Relaxed structures: Cs2Rb2AgAuP2

Shear strain was applied to Cs2Rb2AgAuP2 between [010] and [100]. The strain is the decrease of the right angle between them, in hundredths of a radian. Indices refer to the conventional cell of the ordered crystal (C2). Only the atoms relaxed in the strained cells.

Cs2Rb2AgAuP2 (C2), +1.2% shear strain between [010] and [100], relaxed in HSE06 (VASP):
8
Lattice="0.0001 0.0244 6.4369 5.3169 -3.9032 -0.0025 5.3642 3.9672 0.0025" pbc="T T T"
Ag 3.5 0.023 0
Cs 5.326 -2.771 1.613
Rb 7.049 1.193 1.635
P 3.572 1.847 1.637
Au 3.486 0.036 3.219
P 3.533 -1.777 4.8
Rb 7 -1.085 4.8
Cs 5.326 2.852 4.826

Cs2Rb2AgAuP2 (C2), +1.2% shear strain between [010] and [100], relaxed in PBEsol (VASP):
8
Lattice="0.0001 0.0209 6.2361 5.2335 -3.8491 -0.0004 5.2801 3.9121 0.0004" pbc="T T T"
Ag 3.44 0.023 0
Cs 5.245 -2.731 1.564
Rb 6.94 1.189 1.577
P 3.519 1.859 1.576
Au 3.423 0.033 3.119
P 3.48 -1.795 4.661
Rb 6.891 -1.08 4.656
Cs 5.247 2.804 4.675

Cs2Rb2AgAuP2 (C2), +1.2% shear strain between [010] and [100], relaxed in r2SCAN (VASP):
8
Lattice="0.0001 0.0229 6.3737 5.3049 -3.8857 -0.0016 5.3521 3.9494 0.0016" pbc="T T T"
Ag 3.486 0.023 0
Cs 5.315 -2.75 1.597
Rb 7.041 1.202 1.618
P 3.563 1.852 1.615
Au 3.468 0.035 3.188
P 3.524 -1.785 4.759
Rb 6.991 -1.092 4.753
Cs 5.317 2.826 4.779

Cs2Rb2AgAuP2 (C2), +2.4% shear strain between [010] and [100], relaxed in HSE06 (VASP):
8
Lattice="0.0002 0.0244 6.4369 5.2933 -3.8712 -0.0024 5.3879 3.9991 0.0025" pbc="T T T"
Ag 3.5 0.046 0
Cs 5.326 -2.743 1.615
Rb 7.074 1.236 1.633
P 3.592 1.869 1.637
Au 3.487 0.059 3.22
P 3.513 -1.754 4.8
Rb 6.975 -1.042 4.798
Cs 5.327 2.879 4.828

Cs2Rb2AgAuP2 (C2), +2.4% shear strain between [010] and [100], relaxed in PBEsol (VASP):
8
Lattice="0.0002 0.0209 6.2361 5.2102 -3.8175 -0.0004 5.3034 3.9437 0.0004" pbc="T T T"
Cs 5.245 -2.705 1.565
Rb 6.965 1.234 1.576
P 3.538 1.88 1.575
Au 3.423 0.056 3.12
P 3.46 -1.772 4.661
Rb 6.866 -1.036 4.655
Cs 5.247 2.83 4.676
Ag 3.44 0.066 6.235

Cs2Rb2AgAuP2 (C2), +2.4% shear strain between [010] and [100], relaxed in r2SCAN (VASP):
8
Lattice="0.0002 0.0229 6.3737 5.2813 -3.8539 -0.0016 5.3757 3.9812 0.0016" pbc="T T T"
Cs 5.315 -2.724 1.598
Rb 7.067 1.247 1.616
P 3.583 1.874 1.615
Au 3.468 0.058 3.189
P 3.504 -1.762 4.759
Rb 6.965 -1.048 4.751
Cs 5.316 2.853 4.78
Ag 3.486 0.069 6.373

Cs2Rb2AgAuP2 (C2), +3.6% shear strain between [010] and [100], relaxed in HSE06 (VASP):
8
Lattice="0.0004 0.0244 6.4369 5.2696 -3.8392 -0.0024 5.4115 4.0311 0.0025" pbc="T T T"
Ag 3.5 0.069 0
Cs 5.325 -2.714 1.616
Rb 7.098 1.278 1.632
P 3.611 1.891 1.637
Au 3.488 0.083 3.22
P 3.494 -1.73 4.8
Rb 6.95 -1.002 4.796
Cs 5.328 2.907 4.829

Cs2Rb2AgAuP2 (C2), +3.6% shear strain between [010] and [100], relaxed in PBEsol (VASP):
8
Lattice="0.0004 0.0209 6.2361 5.187 -3.786 -0.0004 5.3267 3.9752 0.0004" pbc="T T T"
Cs 5.245 -2.677 1.565
Rb 6.99 1.277 1.575
P 3.558 1.901 1.575
Au 3.423 0.079 3.121
P 3.441 -1.75 4.661
Rb 6.841 -0.994 4.654
Cs 5.247 2.856 4.677
Ag 3.44 0.088 6.235

Cs2Rb2AgAuP2 (C2), +3.6% shear strain between [010] and [100], relaxed in r2SCAN (VASP):
8
Lattice="0.0004 0.0229 6.3737 5.2577 -3.822 -0.0016 5.3993 4.0131 0.0016" pbc="T T T"
Cs 5.314 -2.698 1.6
Rb 7.091 1.294 1.615
P 3.603 1.894 1.615
Au 3.468 0.08 3.189
Rb 6.94 -1.004 4.749
P 3.484 -1.74 4.759
Cs 5.318 2.878 4.781
Ag 3.486 0.091 6.373
